Relaxed structures: Mg2CdPb

Biaxial strain was applied to Mg2CdPb in the (100) plane. Positive strain is tensile. Indices refer to the conventional cell of the ordered crystal (Pmm2). The atoms and the rest of the lattice relaxed, so that the only stress is the imposed one.

Mg2CdPb (Pmm2), -1% biaxial strain in the (100) plane, relaxed in PBE (VASP):
{"group": "Pmm2", "cell": {"a": 3.399, "b": 5.29, "c": 5.342}, "sites": [["Cd", "1a", 0, 0, 0.2084], ["Mg", "1c", 0.5, 0, 0.6906], ["Mg", "1d", 0.5, 0.5, 0.2988], ["Pb", "1b", 0, 0.5, 0.8021]]}

Mg2CdPb (Pmm2), -2% biaxial strain in the (100) plane, relaxed in PBE (VASP):
{"group": "Pmm2", "cell": {"a": 3.427, "b": 5.237, "c": 5.288}, "sites": [["Cd", "1a", 0, 0, 0.2103], ["Mg", "1c", 0.5, 0, 0.6928], ["Mg", "1d", 0.5, 0.5, 0.2968], ["Pb", "1b", 0, 0.5, 0.8001]]}

Mg2CdPb (Pmm2), -3% biaxial strain in the (100) plane, relaxed in PBE (VASP):
{"group": "Pmm2", "cell": {"a": 3.586, "b": 5.184, "c": 5.234}, "sites": [["Cd", "1a", 0, 0, 0.2248], ["Mg", "1c", 0.5, 0, 0.7088], ["Mg", "1d", 0.5, 0.5, 0.282], ["Pb", "1b", 0, 0.5, 0.7844]]}

Mg2CdPb (Pmm2), -3% biaxial strain in the (100) plane, other dimensions held, relaxed in PBE (VASP):
{"group": "Pmm2", "cell": {"a": 3.373, "b": 5.184, "c": 5.234}, "sites": [["Cd", "1a", 0, 0, 0.2104], ["Mg", "1c", 0.5, 0, 0.6936], ["Mg", "1d", 0.5, 0.5, 0.2966], ["Pb", "1b", 0, 0.5, 0.7994]]}
